Relaxed structures: Re3Co

Films of Re3Co with (10-10) faces were cut to different thicknesses. Each has the bulk's composition, and bare surfaces. The in-plane lattice was held at the bulk's, and all atoms relaxed.

Re3Co (P63/mmc), relaxed in LDA:
{"group": "P6_3/mmc", "cell": {"a": 5.328, "c": 4.278}, "sites": [["Co", "2d", "1/3", "2/3", 0.75], ["Re", "6h", 0.1668, 0.3337, 0.25]]}

The (10-10) surface of Re3Co (P63/mmc), 4.6 Å film, relaxed in LDA:
8
Lattice="5.3279 0 0 0 4.278 0 0 0 16.0743" pbc="T T F"
Re 1.38 3.208 6.667
Re 3.948 3.208 6.667
Re 0 1.069 7.248
Co 2.664 1.069 7.265
Co 0 3.208 8.81
Re 2.664 3.208 8.827
Re 1.284 1.069 9.407
Re 4.044 1.069 9.407

The (10-10) surface of Re3Co (P63/mmc), 9.2 Å film, relaxed in LDA:
16
Lattice="5.3279 0 0 0 4.278 0 0 0 20.6882" pbc="T T F"
Re 1.336 3.208 6.624
Re 3.992 3.208 6.624
Re 0 1.069 7.292
Co 2.664 1.069 7.286
Co 0 3.208 8.836
Re 2.664 3.208 8.765
Re 1.318 1.069 9.555
Re 4.01 1.069 9.555
Re 1.318 3.208 11.133
Re 4.01 3.208 11.133
Co 0 1.069 11.852
Re 2.664 1.069 11.924
Re 0 3.208 13.396
Co 2.664 3.208 13.402
Re 1.336 1.069 14.064
Re 3.992 1.069 14.064

The (10-10) surface of Re3Co (P63/mmc), 13.8 Å film, relaxed in LDA:
24
Lattice="5.3279 0 0 0 4.278 0 0 0 25.3021" pbc="T T F"
Re 1.338 3.208 6.624
Re 3.99 3.208 6.624
Re 0 1.069 7.289
Co 2.664 1.069 7.282
Co 0 3.208 8.821
Re 2.664 3.208 8.77
Re 1.32 1.069 9.564
Re 4.008 1.069 9.564
Re 1.327 3.208 11.126
Re 4.001 3.208 11.126
Co 0 1.069 11.856
Re 2.664 1.069 11.909
Re 0 3.208 13.394
Co 2.664 3.208 13.446
Re 1.337 1.069 14.176
Re 3.99 1.069 14.176
Re 1.344 3.208 15.738
Re 3.984 3.208 15.738
Re 0 1.069 16.532
Co 2.664 1.069 16.481
Co 0 3.208 18.02
Re 2.664 3.208 18.013
Re 1.326 1.069 18.678
Re 4.002 1.069 18.678
